Relaxed structures: HfAuIn

In HfAuIn, one Au atom in 16 was replaced by Ag or Cd. All runs used one cell of 48 atoms, in which the atoms and the lattice relaxed.

HfAuIn (F-43m), relaxed in r2SCAN+D3(BJ)-ATM:
{"group": "F-43m", "cell": {"a": 6.412}, "sites": [["Au", "4c", 0.25, 0.25, 0.25], ["Hf", "4a", 0, 0, 0], ["In", "4b", 0, 0, 0.5]]}

Ag substituting for Au in HfAuIn (F-43m), 1 in 16, relaxed in r2SCAN:
{"group": "I-43m", "cell": {"a": 12.86}, "sites": [["Ag", "2a", 0, 0, 0], ["Au", "6b", 0, 0, 0.5], ["Au", "24g", 0.0001, 0.2501, 0.7499], ["Hf", "8c", 0.1259, 0.1259, 0.1259], ["Hf", "24g", 0.1251, 0.1251, 0.6252], ["In", "8c", 0.1237, 0.1237, 0.8763], ["In", "24g", 0.1249, 0.3751, 0.6249]]}

Ag substituting for Au in HfAuIn (F-43m), 1 in 16, relaxed in PBEsol:
{"group": "I-43m", "cell": {"a": 12.781}, "sites": [["Ag", "2a", 0, 0, 0], ["Au", "6b", 0, 0, 0.5], ["Au", "24g", 0.0001, 0.25, 0.75], ["Hf", "8c", 0.1258, 0.1258, 0.1258], ["Hf", "24g", 0.1251, 0.1251, 0.6252], ["In", "8c", 0.1237, 0.1237, 0.8763], ["In", "24g", 0.1249, 0.3751, 0.6249]]}

Ag substituting for Au in HfAuIn (F-43m), 1 in 16, relaxed in r2SCAN+D3(BJ)-ATM:
{"group": "I-43m", "cell": {"a": 12.825}, "sites": [["Ag", "2a", 0, 0, 0], ["Au", "6b", 0, 0, 0.5], ["Au", "24g", 0.0001, 0.2501, 0.7499], ["Hf", "8c", 0.1259, 0.1259, 0.1259], ["Hf", "24g", 0.1251, 0.1251, 0.6252], ["In", "8c", 0.1237, 0.1237, 0.8763], ["In", "24g", 0.1249, 0.3751, 0.6249]]}

Cd substituting for Au in HfAuIn (F-43m), 1 in 16, relaxed in r2SCAN:
{"group": "I-43m", "cell": {"a": 12.879}, "sites": [["Au", "6b", 0, 0, 0.5], ["Au", "24g", 0.0002, 0.2503, 0.7497], ["Cd", "2a", 0, 0, 0], ["Hf", "8c", 0.1292, 0.1292, 0.1292], ["Hf", "24g", 0.1248, 0.3748, 0.3748], ["In", "8c", 0.1252, 0.1252, 0.8748], ["In", "24g", 0.1244, 0.3752, 0.6248]]}

Cd substituting for Au in HfAuIn (F-43m), 1 in 16, relaxed in PBEsol:
{"group": "I-43m", "cell": {"a": 12.799}, "sites": [["Au", "6b", 0, 0, 0.5], ["Au", "24g", 0.0002, 0.2503, 0.7497], ["Cd", "2a", 0, 0, 0], ["Hf", "8c", 0.1289, 0.1289, 0.1289], ["Hf", "24g", 0.1247, 0.3748, 0.3748], ["In", "8c", 0.1252, 0.1252, 0.8748], ["In", "24g", 0.1245, 0.3752, 0.6248]]}

Cd substituting for Au in HfAuIn (F-43m), 1 in 16, relaxed in r2SCAN+D3(BJ)-ATM:
{"group": "I-43m", "cell": {"a": 12.843}, "sites": [["Au", "6b", 0, 0, 0.5], ["Au", "24g", 0.0002, 0.2503, 0.7497], ["Cd", "2a", 0, 0, 0], ["Hf", "8c", 0.1291, 0.1291, 0.1291], ["Hf", "24g", 0.1248, 0.3748, 0.3748], ["In", "8c", 0.1252, 0.1252, 0.8748], ["In", "24g", 0.1244, 0.3752, 0.6248]]}
